Relaxed structures: Nb12MoAl3

One point defect at a time was put into Nb12MoAl3: Al vacancy (site 1 of 2); Nb vacancy (site 1 of 5); Nb vacancy (site 5 of 5). The perfect cell has 32 atoms. Its lattice was held, and the atoms relaxed.

Nb12MoAl3 (Pmmm), relaxed in r2SCAN:
{"group": "Pmmm", "cell": {"a": 5.172, "b": 5.228, "c": 10.327}, "sites": [["Al", "1h", 0.5, 0.5, 0.5], ["Al", "2q", 0, 0, 0.2512], ["Mo", "1f", 0.5, 0.5, 0], ["Nb", "2i", 0.2545, 0, 0], ["Nb", "2j", 0.2566, 0, 0.5], ["Nb", "2r", 0, 0.5, 0.123], ["Nb", "2r", 0, 0.5, 0.3741], ["Nb", "4v", 0.5, 0.2543, 0.2495]]}

Nb12MoAl3 (Pmmm), relaxed in PBEsol:
{"group": "Pmmm", "cell": {"a": 5.135, "b": 5.176, "c": 10.255}, "sites": [["Al", "1h", 0.5, 0.5, 0.5], ["Al", "2q", 0, 0, 0.2515], ["Mo", "1f", 0.5, 0.5, 0], ["Nb", "2i", 0.2542, 0, 0], ["Nb", "2j", 0.2548, 0, 0.5], ["Nb", "2r", 0, 0.5, 0.1231], ["Nb", "2r", 0, 0.5, 0.374], ["Nb", "4v", 0.5, 0.2537, 0.2494]]}

Nb12MoAl3 (Pmmm), relaxed in r2SCAN+D3(BJ)-ATM:
{"group": "Pmmm", "cell": {"a": 5.155, "b": 5.21, "c": 10.294}, "sites": [["Al", "1h", 0.5, 0.5, 0.5], ["Al", "2q", 0, 0, 0.2512], ["Mo", "1f", 0.5, 0.5, 0], ["Nb", "2i", 0.2544, 0, 0], ["Nb", "2j", 0.2565, 0, 0.5], ["Nb", "2r", 0, 0.5, 0.123], ["Nb", "2r", 0, 0.5, 0.3742], ["Nb", "4v", 0.5, 0.2542, 0.2497]]}

A neutral Al vacancy (site 1 of 2) in Nb12MoAl3 (Pmmm), 32-atom cell, relaxed in r2SCAN:
{"group": "Fmmm", "cell": {"a": 10.343, "b": 10.455, "c": 20.654}, "sites": [["Al", "4a", 0, 0, 0], ["Al", "16j", 0.25, 0.25, 0.1251], ["Mo", "8i", 0, 0, 0.2503], ["Nb", "16l", 0.1226, 0.25, 0.25], ["Nb", "16m", 0, 0.1213, 0.3745], ["Nb", "16m", 0, 0.1239, 0.1247], ["Nb", "16n", 0.2477, 0, 0.0628], ["Nb", "16n", 0.2489, 0, 0.1883], ["Nb", "16o", 0.1234, 0.2454, 0]]}

A neutral Al vacancy (site 1 of 2) in Nb12MoAl3 (Pmmm), 32-atom cell, relaxed in PBEsol:
{"group": "Fmmm", "cell": {"a": 10.27, "b": 10.353, "c": 20.509}, "sites": [["Al", "4a", 0, 0, 0], ["Al", "16j", 0.25, 0.25, 0.1249], ["Mo", "8i", 0, 0, 0.2505], ["Nb", "16l", 0.1228, 0.25, 0.25], ["Nb", "16m", 0, 0.1217, 0.3748], ["Nb", "16m", 0, 0.1239, 0.1248], ["Nb", "16n", 0.2485, 0, 0.0628], ["Nb", "16n", 0.2491, 0, 0.1882], ["Nb", "16o", 0.1242, 0.2475, 0]]}

A neutral Al vacancy (site 1 of 2) in Nb12MoAl3 (Pmmm), 32-atom cell, relaxed in r2SCAN+D3(BJ)-ATM:
{"group": "Fmmm", "cell": {"a": 10.311, "b": 10.419, "c": 20.588}, "sites": [["Al", "4b", 0, 0, 0.5], ["Al", "16j", 0.25, 0.25, 0.125], ["Mo", "8i", 0, 0, 0.2495], ["Nb", "16l", 0.1227, 0.25, 0.25], ["Nb", "16m", 0, 0.1214, 0.1251], ["Nb", "16m", 0, 0.1239, 0.3753], ["Nb", "16n", 0.2482, 0, 0.4373], ["Nb", "16n", 0.2489, 0, 0.3118], ["Nb", "16o", 0.1232, 0.2461, 0.5]]}

A neutral Nb vacancy (site 1 of 5) in Nb12MoAl3 (Pmmm), 32-atom cell, relaxed in r2SCAN:
{"group": "Fmm2", "cell": {"a": 10.455, "b": 20.654, "c": 10.343}, "sites": [["Al", "8b", 0.25, 0.25, 0.2502], ["Al", "8c", 0, 0.1215, 0.4982], ["Al", "8c", 0, 0.1306, 0], ["Mo", "8d", 0.2479, 0, 0.2438], ["Nb", "4a", 0, 0, 0.357], ["Nb", "4a", 0, 0, 0.6362], ["Nb", "4a", 0, 0, 0.9101], ["Nb", "8c", 0, 0.2461, 0.3721], ["Nb", "8c", 0, 0.2466, 0.6252], ["Nb", "16e", 0.1255, 0.1223, 0.7549], ["Nb", "16e", 0.1277, 0.1245, 0.2466], ["Nb", "16e", 0.2457, 0.0611, 0.4961], ["Nb", "16e", 0.2462, 0.1867, 0.5001]]}

A neutral Nb vacancy (site 1 of 5) in Nb12MoAl3 (Pmmm), 32-atom cell, relaxed in PBEsol:
{"group": "Fmm2", "cell": {"a": 10.353, "b": 20.509, "c": 10.27}, "sites": [["Al", "8b", 0.25, 0.25, 0.2502], ["Al", "8c", 0, 0.1218, 0.4986], ["Al", "8c", 0, 0.1299, 0.0003], ["Mo", "8d", 0.2475, 0, 0.2442], ["Nb", "4a", 0, 0, 0.357], ["Nb", "4a", 0, 0, 0.6358], ["Nb", "4a", 0, 0, 0.9059], ["Nb", "8c", 0, 0.2462, 0.3727], ["Nb", "8c", 0, 0.2468, 0.6251], ["Nb", "16e", 0.1253, 0.1224, 0.7544], ["Nb", "16e", 0.1273, 0.1243, 0.247], ["Nb", "16e", 0.2462, 0.0612, 0.4963], ["Nb", "16e", 0.2466, 0.1868, 0.5003]]}

A neutral Nb vacancy (site 1 of 5) in Nb12MoAl3 (Pmmm), 32-atom cell, relaxed in r2SCAN+D3(BJ)-ATM:
{"group": "Fmm2", "cell": {"a": 10.419, "b": 20.588, "c": 10.311}, "sites": [["Al", "8b", 0.25, 0.25, 0.2501], ["Al", "8c", 0, 0.1215, 0.4982], ["Al", "8c", 0, 0.1306, 0.0001], ["Mo", "8d", 0.2477, 0, 0.2436], ["Nb", "4a", 0, 0, 0.3564], ["Nb", "4a", 0, 0, 0.6364], ["Nb", "4a", 0, 0, 0.9116], ["Nb", "8c", 0, 0.2461, 0.372], ["Nb", "8c", 0, 0.2466, 0.6253], ["Nb", "16e", 0.1254, 0.1224, 0.755], ["Nb", "16e", 0.1277, 0.1245, 0.2463], ["Nb", "16e", 0.2458, 0.0611, 0.4961], ["Nb", "16e", 0.2462, 0.1868, 0.5001]]}

A neutral Nb vacancy (site 5 of 5) in Nb12MoAl3 (Pmmm), 32-atom cell, relaxed in r2SCAN:
31
Lattice="-5.1715 5.2277 0 -5.1715 -5.2277 0 5.1715 0 10.327" pbc="T T T"
Nb -3.849 -0.029 0.006
Nb -1.322 -0.029 0.006
Mo -7.757 2.578 0.007
Mo -2.586 2.611 0.053
Nb -5.221 -2.624 1.285
Nb -5.122 2.603 1.285
Nb -2.586 -1.502 2.499
Nb -7.757 -1.158 2.584
Al -5.1 -0.033 2.578
Al -0.072 -0.033 2.578
Nb -2.586 1.315 2.58
Nb -5.231 -2.6 3.851
Nb -5.112 2.628 3.851
Nb -3.844 -0.015 5.133
Nb -1.328 -0.015 5.133
Al -2.586 2.632 5.132
Al -2.586 -2.606 5.206
Nb -6.464 -0.008 5.191
Nb 1.292 -0.008 5.191
Nb 0.014 -2.583 6.439
Nb -0.014 2.645 6.439
Al -5.161 0.014 7.732
Al -0.011 0.014 7.732
Nb -2.586 3.932 7.7
Nb -2.586 -1.318 7.778
Nb 2.586 1.328 7.806
Nb -2.586 1.36 7.779
Nb -0.011 -2.593 9.074
Nb 0.011 2.635 9.074
Nb -3.864 -0.005 10.313
Nb -1.308 -0.005 10.313

A neutral Nb vacancy (site 5 of 5) in Nb12MoAl3 (Pmmm), 32-atom cell, relaxed in PBEsol:
31
Lattice="-5.1351 5.1763 0 -5.1351 -5.1763 0 5.1351 0 10.2546" pbc="T T T"
Nb -3.825 -0.026 0.003
Nb -1.31 -0.026 0.003
Mo -7.703 2.554 0.011
Mo -2.568 2.582 0.047
Nb -5.172 -2.597 1.275
Nb -5.098 2.579 1.275
Nb -2.568 -1.47 2.483
Nb -7.703 -1.168 2.571
Al -5.081 -0.02 2.562
Al -0.054 -0.02 2.562
Nb -2.568 1.3 2.566
Nb -5.195 -2.563 3.827
Nb -5.075 2.614 3.827
Nb -3.826 -0.012 5.098
Nb -1.309 -0.012 5.098
Al -2.568 2.598 5.105
Al -2.568 -2.581 5.158
Nb -6.421 -0.012 5.152
Nb 1.286 -0.012 5.152
Nb 0.01 -2.565 6.399
Nb -0.01 2.611 6.399
Nb -2.568 -1.303 7.72
Al -5.126 0.012 7.676
Al -0.009 0.012 7.676
Nb -2.568 1.339 7.726
Nb 2.568 1.315 7.746
Nb -2.568 3.891 7.654
Nb -0.008 -2.57 9.005
Nb 0.008 2.606 9.005
Nb -3.836 -0.01 10.242
Nb -1.299 -0.01 10.242

A neutral Nb vacancy (site 5 of 5) in Nb12MoAl3 (Pmmm), 32-atom cell, relaxed in r2SCAN+D3(BJ)-ATM:
31
Lattice="-5.1553 5.2096 0 -5.1553 -5.2096 0 5.1553 0 10.294" pbc="T T T"
Nb -3.838 -0.031 0.005
Nb -1.318 -0.031 0.005
Mo -7.733 2.567 0.01
Mo -2.578 2.601 0.053
Nb -5.202 -2.617 1.282
Nb -5.108 2.592 1.282
Nb -2.578 -1.502 2.496
Nb -7.733 -1.146 2.579
Al -5.085 -0.033 2.57
Al -0.07 -0.033 2.57
Nb -2.578 1.31 2.573
Nb -5.212 -2.592 3.839
Nb -5.099 2.617 3.839
Nb -3.831 -0.014 5.117
Nb -1.324 -0.014 5.117
Al -2.578 2.624 5.115
Al -2.578 -2.597 5.188
Nb -6.445 -0.004 5.172
Nb 1.29 -0.004 5.172
Nb 0.014 -2.574 6.418
Nb -0.014 2.635 6.418
Al -5.145 0.014 7.707
Al -0.01 0.014 7.707
Nb -2.578 3.918 7.674
Nb -2.578 -1.313 7.752
Nb 2.578 1.323 7.778
Nb -2.578 1.354 7.752
Nb -0.01 -2.585 9.044
Nb 0.01 2.625 9.044
Nb -3.852 -0.006 10.282
Nb -1.303 -0.006 10.282
